Relaxed structures: CoAl2

One point defect at a time was put into CoAl2: Co vacancy; Al interstitial; N interstitial. The perfect cell has 24 atoms. Its lattice was held, and the atoms relaxed.

CoAl2 (P4/mmm), relaxed in PBEsol:
{"group": "P4/mmm", "cell": {"a": 4.075, "c": 2.63}, "sites": [["Al", "2f", 0, 0.5, 0], ["Co", "1b", 0, 0, 0.5]]}

CoAl2 (P4/mmm), relaxed in r2SCAN+rVV10:
{"group": "P4/mmm", "cell": {"a": 4.079, "c": 2.624}, "sites": [["Al", "2f", 0, 0.5, 0], ["Co", "1b", 0, 0, 0.5]]}

A neutral Co vacancy in CoAl2 (P4/mmm), 24-atom cell, relaxed in r2SCAN:
{"group": "I4/mmm", "cell": {"a": 8.172, "c": 10.507}, "sites": [["Al", "16n", 0, 0.2496, 0.1267], ["Al", "16n", 0, 0.2499, 0.3751], ["Co", "2b", 0, 0, 0.5], ["Co", "4c", 0, 0.5, 0], ["Co", "4d", 0, 0.5, 0.25], ["Co", "4e", 0, 0, 0.2461]]}

A neutral Co vacancy in CoAl2 (P4/mmm), 24-atom cell, relaxed in PBEsol:
{"group": "I4/mmm", "cell": {"a": 8.151, "c": 10.519}, "sites": [["Al", "16n", 0, 0.249, 0.1263], ["Al", "16n", 0, 0.2499, 0.3751], ["Co", "2b", 0, 0, 0.5], ["Co", "4c", 0, 0.5, 0], ["Co", "4d", 0, 0.5, 0.25], ["Co", "4e", 0, 0, 0.2468]]}

A neutral Co vacancy in CoAl2 (P4/mmm), 24-atom cell, relaxed in r2SCAN+rVV10:
{"group": "I4/mmm", "cell": {"a": 8.158, "c": 10.495}, "sites": [["Al", "16n", 0, 0.2494, 0.1265], ["Al", "16n", 0, 0.2499, 0.3751], ["Co", "2b", 0, 0, 0.5], ["Co", "4c", 0, 0.5, 0], ["Co", "4d", 0, 0.5, 0.25], ["Co", "4e", 0, 0, 0.2462]]}

A neutral Al interstitial in CoAl2 (P4/mmm), 24-atom cell, relaxed in r2SCAN:
{"group": "I4mm", "cell": {"a": 8.172, "c": 10.507}, "sites": [["Al", "2a", 0, 0, 0.409], ["Al", "8d", 0, 0.2356, 0.0002], ["Al", "8d", 0, 0.2457, 0.2465], ["Al", "8d", 0, 0.2505, 0.7532], ["Al", "8d", 0, 0.3003, 0.5059], ["Co", "8c", 0.2443, 0.2443, 0.3782], ["Co", "8c", 0.2483, 0.2483, 0.6278]]}

A neutral Al interstitial in CoAl2 (P4/mmm), 24-atom cell, relaxed in PBEsol:
{"group": "I4mm", "cell": {"a": 8.151, "c": 10.519}, "sites": [["Al", "2a", 0, 0, 0.4203], ["Al", "8d", 0, 0.2324, 0.9998], ["Al", "8d", 0, 0.2471, 0.7523], ["Al", "8d", 0, 0.2527, 0.2469], ["Al", "8d", 0, 0.3126, 0.5054], ["Co", "8c", 0.2428, 0.2428, 0.3778], ["Co", "8c", 0.2481, 0.2481, 0.6267]]}

A neutral Al interstitial in CoAl2 (P4/mmm), 24-atom cell, relaxed in r2SCAN+rVV10:
{"group": "I4mm", "cell": {"a": 8.158, "c": 10.495}, "sites": [["Al", "2a", 0, 0, 0.4121], ["Al", "8d", 0, 0.2345, 0.0002], ["Al", "8d", 0, 0.2469, 0.2467], ["Al", "8d", 0, 0.25, 0.753], ["Al", "8d", 0, 0.3047, 0.5055], ["Co", "8c", 0.244, 0.244, 0.3781], ["Co", "8c", 0.248, 0.248, 0.6275]]}

A neutral N interstitial in CoAl2 (P4/mmm), 24-atom cell, relaxed in r2SCAN:
{"group": "Fmm2", "cell": {"a": 10.507, "b": 11.557, "c": 11.557}, "sites": [["Al", "16e", 0.1235, 0.1263, 0.2533], ["Al", "16e", 0.1243, 0.1208, 0.008], ["Al", "16e", 0.1252, 0.1257, 0.5016], ["Al", "16e", 0.1262, 0.1251, 0.754], ["Co", "4a", 0, 0, 0.3773], ["Co", "4a", 0, 0, 0.8677], ["Co", "8b", 0.25, 0.25, 0.1286], ["Co", "8c", 0, 0.2423, 0.6292], ["Co", "8d", 0.248, 0, 0.376], ["N", "4a", 0, 0, 0.0433]]}

A neutral N interstitial in CoAl2 (P4/mmm), 24-atom cell, relaxed in PBEsol:
{"group": "Fmm2", "cell": {"a": 10.519, "b": 11.527, "c": 11.527}, "sites": [["Al", "16e", 0.1234, 0.126, 0.2527], ["Al", "16e", 0.1247, 0.1214, 0.0076], ["Al", "16e", 0.1251, 0.1256, 0.5014], ["Al", "16e", 0.1261, 0.1253, 0.7543], ["Co", "4a", 0, 0, 0.3769], ["Co", "4a", 0, 0, 0.8692], ["Co", "8b", 0.25, 0.25, 0.1285], ["Co", "8c", 0, 0.242, 0.6291], ["Co", "8d", 0.2481, 0, 0.3761], ["N", "4a", 0, 0, 0.0459]]}

A neutral N interstitial in CoAl2 (P4/mmm), 24-atom cell, relaxed in r2SCAN+rVV10:
{"group": "Fmm2", "cell": {"a": 10.495, "b": 11.537, "c": 11.537}, "sites": [["Al", "16e", 0.1235, 0.1263, 0.2533], ["Al", "16e", 0.1244, 0.1209, 0.0079], ["Al", "16e", 0.1252, 0.1257, 0.5015], ["Al", "16e", 0.1262, 0.1251, 0.754], ["Co", "4a", 0, 0, 0.3772], ["Co", "4a", 0, 0, 0.8679], ["Co", "8b", 0.25, 0.25, 0.1286], ["Co", "8c", 0, 0.2423, 0.6292], ["Co", "8d", 0.248, 0, 0.376], ["N", "4a", 0, 0, 0.0438]]}
